Pb2FeHgO4 (P4/mmm)

This crystal was derived from Pb2CuHgO4 (P4/mmm; itself made from HgBa2CuO4 by substitution) by replacing Cu by Fe.

PBEsol: plane-wave DFT (our DFT code), gave the structure
PBEsol+U: plane-wave DFT (VASP; U = 4 eV on Fe d, U = 5.2 eV on Cu d), at the PBEsol geometry
PET-OMat-S: machine-learned potential, relaxed for itself

Computing times, on virtual CPUs of a shared Intel Xeon (Granite Rapids) server
Method | k-points | One run
PBEsol (our DFT code) | 10×10×4 | 3.1 min on 1 CPU
PBEsol+U (VASP) | 10×10×4 | not given
r2SCAN (our DFT code) | 10×10×4 | 2.3 min on 2 CPUs
PET-OMat-S | n/a | under 1 s on 1 CPU
One run is the wall time to compute the 8-atom cell from scratch, at fixed geometry with those k-points, plus any analysis of its bands, orbitals and charges, which differs between methods.

An atom moved by 0.8 Å as the cell relaxed, so its bonds may not be those that it was built with. A machine-learned potential finds that this structure, once disturbed, distorts and gains at least 72 meV per atom. The density of states is a broadened average over interpolated bands, and can be 20% or more from the value at the Fermi level itself. PBEsol often misses the gap of magnetic compounds like this one. Bulk Pb2FeHgO4 was computed with parallel spins. At its relaxed geometry under PBEsol, the lower of two antiparallel starts ends within 15 meV per magnetic atom, so the true order is left open.

data_Pb2FeHgO4
_symmetry_space_group_name_H-M 'P4/mmm'
_symmetry_Int_Tables_number 123
_cell_length_a 3.752
_cell_length_b 3.752
_cell_length_c 9.487
_cell_angle_alpha 90
_cell_angle_beta 90
_cell_angle_gamma 90
loop_
_atom_site_label
_atom_site_fract_x
_atom_site_fract_y
_atom_site_fract_z
O1 0 0 0.3043
O2 0 0.5 0.5
Fe1 0 0 0.5
Hg1 0 0 0
Pb1 0.5 0.5 0.3041

Property | Method and value
Formation energy (eV/atom) | PBEsol gives −0.936
Spin moment per atom (μB) | PBEsol gives 0.38, PBEsol+U gives 0.50
Volume per atom (Å³) | PBEsol gives 16.70, PET-OMat-S gives 18.62
Density of states at E_F (states/eV per atom) | PBEsol gives 0.31, PBEsol+U gives 0.07

It has no band gap in PBEsol, and the states at the Fermi level are mainly Fe d.

At 0 K, PET-OMat-S finds it unstable, with imaginary vibration at the zone centre (down to 106i cm⁻¹).